Computed properties of V2Co3Ni (Cmmm)

The starting structure is a calculated one from the Alexandria database (agm003420679).

Method
r2SCAN: meta-GGA DFT (our DFT code), gave the structure
HSE06: hybrid DFT (our DFT code), relaxed for itself
PBEsol: plane-wave DFT (our DFT code), relaxed for itself
PET-OMat-S: machine-learned potential, relaxed for itself

Computing times, on virtual CPUs of a shared AMD EPYC server
Method | k-points | One run
r2SCAN (our DFT code) | 12×12×12 | 93 s on 1 CPU
PBEsol (our DFT code) | 12×12×12 | 68 s on 1 CPU
r2SCAN+rVV10 (our DFT code) | 12×12×12 | 67 s on 1 CPU
MS-PBEl (VASP) | 12×12×12 | not given
HSE06 (our DFT code) | 10×10×10 | 42 s on 8 CPUs
PET-OMat-S | n/a | under 1 s on 1 CPU
One run is the wall time to compute the 6-atom cell from scratch, at fixed geometry with those k-points, plus any analysis of its bands, orbitals and charges, which differs between methods.

The properties listed below are for a state with no moment on Co or Ni. HSE06 tends to make a metal's bands too wide and its moments too large, so a GGA is often nearer to measurement. The density of states is a broadened average over interpolated bands, and can be 20% or more from the value at the Fermi level itself.

Properties
Property | r2SCAN | HSE06 | PBEsol | PET-OMat-S
Formation energy (eV/atom) | −0.042 | 0.249 | −0.193 | −0.157
Volume per atom (Å³) | 10.91 | 10.76 | 10.80 | 11.20
Bulk modulus (GPa) | n/a | n/a | 259 | 218
Density of states at E_F (states/eV per atom) | 1.13 | 0.66 | 1.17 | n/a
Shear modulus (GPa) | n/a | n/a | 108 | 93
Debye temperature from elasticity (K) | n/a | n/a | 533 | 496
Highest phonon at Γ (cm⁻¹) | 312 | 328 | 311 | 304

It has no band gap in r2SCAN, and the states at the Fermi level are mainly V d and Co d. It has none in HSE06 either.

Stability
At 0 K, r2SCAN finds no imaginary vibration at the zone centre.

Structure
The crystal is orthorhombic (Cmmm). Its primitive cell in fractional coordinates:
a, b, c = 5.712, 5.712, 3.369 Å; α, β, γ = 90°, 90°, 143.45°
V 0.6584 0.3416 0
V 0.3416 0.6584 0
Co 0.5 0.5 0.5
Co 0.8336 0.1664 0.5
Co 0.1664 0.8336 0.5
Ni 0 0 0